Relaxed structures: Cu

In pure Cu, one Cu atom in 27 (site 1 of 2) was replaced by Fe, Pd or Pt. All runs used one cell of 27 atoms, in which the atoms and the lattice relaxed.

Cu (C2/m), relaxed in r2SCAN:
{"group": "C2/m", "cell": {"a": 4.368, "b": 2.522, "c": 6.394, "beta": 103.08}, "sites": [["Cu", "2a", 0, 0, 0], ["Cu", "4i", 0.223, 0, 0.667]]}

Cu (C2/m), relaxed in PBEsol:
{"group": "C2/m", "cell": {"a": 4.352, "b": 2.514, "c": 6.369, "beta": 103.14}, "sites": [["Cu", "2a", 0, 0, 0], ["Cu", "4i", 0.223, 0, 0.6671]]}

Fe substituting for Cu (site 1 of 2) in Cu (C2/m), 1 in 27, spin-polarized, relaxed in r2SCAN:
{"group": "C2/m", "cell": {"a": 12.553, "b": 7.583, "c": 8.523, "beta": 130.1}, "sites": [["Cu", "4g", 0, 0.3348, 0], ["Cu", "4i", 0.0376, 0, 0.7414], ["Cu", "4i", 0.1296, 0.5, 0.5928], ["Cu", "4i", 0.1677, 0.5, 0.335], ["Cu", "4i", 0.2036, 0.5, 0.0743], ["Cu", "8j", 0.0362, 0.3333, 0.7403], ["Cu", "8j", 0.1293, 0.1665, 0.5915], ["Cu", "8j", 0.1669, 0.1675, 0.3327], ["Cu", "8j", 0.2047, 0.1674, 0.075], ["Fe", "2a", 0, 0, 0]]}

Fe substituting for Cu (site 1 of 2) in Cu (C2/m), 1 in 27, spin-polarized, relaxed in PBEsol:
{"group": "C2/m", "cell": {"a": 12.481, "b": 7.546, "c": 8.497, "beta": 130.11}, "sites": [["Cu", "4g", 0, 0.3331, 0], ["Cu", "4i", 0.0372, 0, 0.7415], ["Cu", "4i", 0.1292, 0.5, 0.5922], ["Cu", "4i", 0.1671, 0.5, 0.3337], ["Cu", "4i", 0.2037, 0.5, 0.0742], ["Cu", "8j", 0.0365, 0.3333, 0.7406], ["Cu", "8j", 0.1295, 0.1666, 0.5918], ["Cu", "8j", 0.1669, 0.1664, 0.3328], ["Cu", "8j", 0.2039, 0.1666, 0.0748], ["Fe", "2a", 0, 0, 0]]}

Pd substituting for Cu (site 1 of 2) in Cu (C2/m), 1 in 27, relaxed in r2SCAN:
{"group": "C2/m", "cell": {"a": 12.581, "b": 7.607, "c": 8.574, "beta": 130.27}, "sites": [["Cu", "4g", 0, 0.3374, 0], ["Cu", "4i", 0.038, 0, 0.7379], ["Cu", "4i", 0.1294, 0.5, 0.5923], ["Cu", "4i", 0.1669, 0.5, 0.3335], ["Cu", "4i", 0.2038, 0.5, 0.0745], ["Cu", "8j", 0.0361, 0.3333, 0.7406], ["Cu", "8j", 0.1294, 0.167, 0.5922], ["Cu", "8j", 0.1689, 0.1685, 0.3375], ["Cu", "8j", 0.2066, 0.1684, 0.0757], ["Pd", "2a", 0, 0, 0]]}

Pd substituting for Cu (site 1 of 2) in Cu (C2/m), 1 in 27, relaxed in PBEsol:
{"group": "C2/m", "cell": {"a": 12.532, "b": 7.579, "c": 8.54, "beta": 130.26}, "sites": [["Cu", "4g", 0, 0.3372, 0], ["Cu", "4i", 0.038, 0, 0.738], ["Cu", "4i", 0.1294, 0.5, 0.5923], ["Cu", "4i", 0.1669, 0.5, 0.3335], ["Cu", "4i", 0.2038, 0.5, 0.0744], ["Cu", "8j", 0.0361, 0.3334, 0.7406], ["Cu", "8j", 0.1295, 0.167, 0.5922], ["Cu", "8j", 0.1688, 0.1684, 0.3373], ["Cu", "8j", 0.2064, 0.1683, 0.0755], ["Pd", "2a", 0, 0, 0]]}

Pt substituting for Cu (site 1 of 2) in Cu (C2/m), 1 in 27, relaxed in r2SCAN:
{"group": "C2/m", "cell": {"a": 12.592, "b": 7.614, "c": 8.579, "beta": 130.26}, "sites": [["Cu", "4g", 0, 0.3378, 0], ["Cu", "4i", 0.0382, 0, 0.7379], ["Cu", "4i", 0.129, 0.5, 0.5916], ["Cu", "4i", 0.1669, 0.5, 0.3336], ["Cu", "4i", 0.2037, 0.5, 0.0745], ["Cu", "8j", 0.0363, 0.3338, 0.7402], ["Cu", "8j", 0.1294, 0.1669, 0.5922], ["Cu", "8j", 0.169, 0.1688, 0.3379], ["Cu", "8j", 0.2067, 0.1684, 0.0754], ["Pt", "2a", 0, 0, 0]]}

Pt substituting for Cu (site 1 of 2) in Cu (C2/m), 1 in 27, relaxed in PBEsol:
{"group": "C2/m", "cell": {"a": 12.542, "b": 7.586, "c": 8.545, "beta": 130.25}, "sites": [["Cu", "4g", 0, 0.3377, 0], ["Cu", "4i", 0.0382, 0, 0.738], ["Cu", "4i", 0.1291, 0.5, 0.5917], ["Cu", "4i", 0.1669, 0.5, 0.3336], ["Cu", "4i", 0.2037, 0.5, 0.0745], ["Cu", "8j", 0.0362, 0.3338, 0.7402], ["Cu", "8j", 0.1294, 0.1669, 0.5923], ["Cu", "8j", 0.169, 0.1687, 0.3377], ["Cu", "8j", 0.2065, 0.1684, 0.0753], ["Pt", "2a", 0, 0, 0]]}
